Tetragonal TaRuCu2 from first principles

The starting structure is a calculated one from the Alexandria database (agm003178110).

Our DFT code relaxed the cell in r2SCAN, with our DFT code's soft PAW datasets, plane waves to 500 eV, Gaussian smearing of 0.1 eV. A copy was also relaxed with PBEsol (our DFT code).

Computing times, on virtual CPUs of a shared AMD EPYC server
Method | k-points | One run
r2SCAN (our DFT code) | 11×11×11 | 42 s on 1 CPU
PBEsol (our DFT code) | 11×11×11 | 26 s on 1 CPU
SCAN (VASP) | 11×11×11 | not given
HLE17 (VASP) | 11×11×11 | not given
HSE06 (our DFT code) | 9×9×9 | 36 s on 4 CPUs
PBEsol+DMFT (w2dynamics) | 18×18×18 | not given
One run is the wall time to compute the 4-atom cell from scratch, at fixed geometry with those k-points, plus any analysis of its bands, orbitals and charges, which differs between methods. DMFT's k-points and times are for primitive cells, which can have fewer atoms, and one run covers its bands and all the iterations of its loop.

The plasma energy is the unscreened one, from the bands' slopes on the Fermi surface, which was sampled on a fine grid of its own, and not on the k-mesh. It is not the plasmon's energy, which is shifted by transitions between bands. Among metals that have been measured, Drude fits to optical data mostly come within 10% of such values for simple and noble metals. They are up to about 40% lower for transition metals and their compounds, and lower still for strongly correlated ones. The mean over directions is a root mean square. Spin-orbit coupling can matter with Ta: in tests on metals with 5d elements, it lowered the plasma energy by 5% typically and 17% at most. The resistivity is only the part that phonons cause in a perfect, ordered crystal, by the Boltzmann equation with harmonic phonons and no thermal expansion. In tests, half of 74 compounds measured 1.1 to 2 times r2SCAN's value, or 1.2 to 2.1 times PBEsol's, in part from their defects. A quarter measured more, carbides often several times as much, and a few about a third less than was computed. Spin-orbit coupling is left out, and can matter with Ta: in tests with Ta, W, Re, Ir and Pt, leaving it out put the resistivity 4 to 36% low. The mean over directions is the inverse of the mean conductivity, and is near a polycrystal's value.

The crystal is tetragonal (I4/mmm). Its primitive cell in extended XYZ format, in Å:
4
Lattice="-3.6361 0 0 0 3.6361 0 1.8181 -1.8181 -4.0917" pbc="T T T"
Cu -1.818 0 -2.046
Cu 0 1.818 -2.046
Ru -1.818 1.818 0
Ta 0 0 0

Property | Method and value
Formation energy (eV/atom) | r2SCAN gives −0.113, PBEsol gives −0.099
Volume per atom (Å³) | r2SCAN gives 13.52, PBEsol gives 13.35
Resistivity from phonons at 300 K (mean over directions), in μΩ cm | r2SCAN gives 19.7, PBEsol gives 16.9
Drude plasma energy (mean over directions), in eV | r2SCAN gives 4.75, PBEsol gives 4.74

It has no band gap in r2SCAN. It has none in HSE06 either. Local-orbital vdW-DF in the program SIESTA disagrees on the volume per atom, giving 14.48 Å³. Dynamical mean-field theory (PBEsol+DMFT in w2dynamics; U = 4.7 eV and J = 0.62 eV on Ru d) describes the paramagnet at 600 K. Such results depend on U and J. The paramagnet is a Fermi liquid. It has a mass enhancement of 1.0 and no large unscreened d moment.

At 0 K, r2SCAN finds no imaginary vibration in a supercell of 256 atoms, though the machine-learned potential PET-MAD-S 1.6 finds it unstable, with imaginary vibration in a supercell of 32 atoms (down to 60i cm⁻¹).